Relaxed structures: TiAl3

Hydrostatic pressure was applied to TiAl3. The atoms and the lattice relaxed at each pressure.

TiAl3 (I4/mmm), at 1.5 GPa, relaxed in PBE (GPAW):
{"group": "I4/mmm", "cell": {"a": 3.828, "c": 8.583}, "sites": [["Al", "2b", 0, 0, 0.5], ["Al", "4d", 0, 0.5, 0.25], ["Ti", "2a", 0, 0, 0]]}

TiAl3 (I4/mmm), at 1.5 GPa, relaxed in r2SCAN (VASP):
{"group": "I4/mmm", "cell": {"a": 3.805, "c": 8.521}, "sites": [["Al", "2b", 0, 0, 0.5], ["Al", "4d", 0, 0.5, 0.25], ["Ti", "2a", 0, 0, 0]]}

TiAl3 (I4/mmm), at 1.5 GPa, relaxed in LDA (CP2K):
{"group": "I4/mmm", "cell": {"a": 3.752, "c": 8.421}, "sites": [["Al", "2b", 0, 0, 0.5], ["Al", "4d", 0, 0.5, 0.25], ["Ti", "2a", 0, 0, 0]]}

TiAl3 (I4/mmm), at 3 GPa, relaxed in PBE (GPAW):
{"group": "I4/mmm", "cell": {"a": 3.812, "c": 8.544}, "sites": [["Al", "2b", 0, 0, 0.5], ["Al", "4d", 0, 0.5, 0.25], ["Ti", "2a", 0, 0, 0]]}

TiAl3 (I4/mmm), at 3 GPa, relaxed in r2SCAN (VASP):
{"group": "I4/mmm", "cell": {"a": 3.79, "c": 8.486}, "sites": [["Al", "2b", 0, 0, 0.5], ["Al", "4d", 0, 0.5, 0.25], ["Ti", "2a", 0, 0, 0]]}

TiAl3 (I4/mmm), at 3 GPa, relaxed in LDA (CP2K):
{"group": "I4/mmm", "cell": {"a": 3.737, "c": 8.385}, "sites": [["Al", "2b", 0, 0, 0.5], ["Al", "4d", 0, 0.5, 0.25], ["Ti", "2a", 0, 0, 0]]}

TiAl3 (I4/mmm), at 6 GPa, relaxed in PBE (GPAW):
{"group": "I4/mmm", "cell": {"a": 3.783, "c": 8.472}, "sites": [["Al", "2b", 0, 0, 0.5], ["Al", "4d", 0, 0.5, 0.25], ["Ti", "2a", 0, 0, 0]]}

TiAl3 (I4/mmm), at 6 GPa, relaxed in r2SCAN (VASP):
{"group": "I4/mmm", "cell": {"a": 3.763, "c": 8.42}, "sites": [["Al", "2b", 0, 0, 0.5], ["Al", "4d", 0, 0.5, 0.25], ["Ti", "2a", 0, 0, 0]]}

TiAl3 (I4/mmm), at 6 GPa, relaxed in LDA (CP2K):
{"group": "I4/mmm", "cell": {"a": 3.71, "c": 8.32}, "sites": [["Al", "2b", 0, 0, 0.5], ["Al", "4d", 0, 0.5, 0.25], ["Ti", "2a", 0, 0, 0]]}
